Tetragonal Zr2CuSn from first principles

Zr2CuSn was modelled from Ti2CuSn (P4/mmm) by replacing Ti by Zr.

Method
The geometry is from r2SCAN (our DFT code, 500 eV cutoff) under symmetry constraints. Values from the hybrid HSE06 (our DFT code) follow a separate relaxation.

Computing times, on virtual CPUs of a shared AMD EPYC server
Method | k-points | One run
r2SCAN (our DFT code) | 9×9×9 | 30 s on 1 CPU
LAK (VASP) | 9×9×9 | not given
HSE06 (our DFT code) | 7×7×7 | 40 s on 2 CPUs
HSE12s (our DFT code) | 7×7×7 | 48 s on 2 CPUs
One run is the wall time to compute the 4-atom cell from scratch, at fixed geometry with those k-points, plus any analysis of its bands, orbitals and charges, which differs between methods.

The plasma energy is the unscreened one, from the bands' slopes on the Fermi surface, which was sampled on a fine grid of its own, and not on the k-mesh. It is not the plasmon's energy, which is shifted by transitions between bands. Among metals that have been measured, Drude fits to optical data mostly come within 10% of such values for simple and noble metals. They are up to about 40% lower for transition metals and their compounds, and lower still for strongly correlated ones. The mean over directions is a root mean square. The product ρλ of resistivity and mean free path follows from the Fermi surface alone, which was sampled on a fine grid of its own, and not on the k-mesh. It assumes one mean free path λ for all electrons, and gives neither ρ nor λ by itself. The smaller it is, the less resistivity a thin film's or wire's surfaces add. As a guide to real films it is rough: among metals that have been measured, fits to resistivity against thickness match it for some, and are larger for most, at times tenfold. The mean over directions is a harmonic one. HSE06 tends to make a metal's bands too wide and its moments too large, so a GGA is often nearer to measurement.

Structure
The crystal is tetragonal (P4/mmm). Its primitive cell in extended XYZ format, in Å:
4
Lattice="4.337 0 0 0 4.337 0 0 0 4.1756" pbc="T T T"
Zr 0 2.169 2.088
Zr 2.169 0 2.088
Cu 0 0 0
Sn 2.169 2.169 0

Properties
Property | r2SCAN | HSE06
Formation energy (eV/atom) | −0.320 | −0.334
Volume per atom (Å³) | 19.64 | 19.71
Drude plasma energy (mean over directions), in eV | 4.45 | n/a
Resistivity times mean free path, ρλ (mean over directions), in 10⁻¹⁶ Ω m² | 11.2 | n/a

It has no band gap in r2SCAN, and the states at the Fermi level are mainly Zr d. It has none in HSE06 or HSE12s either.

Stability
At 0 K, r2SCAN finds no imaginary vibration at the zone centre, though PBEsol in our DFT code finds an imaginary vibration in a supercell of 864 atoms, which may only come from too few k-points.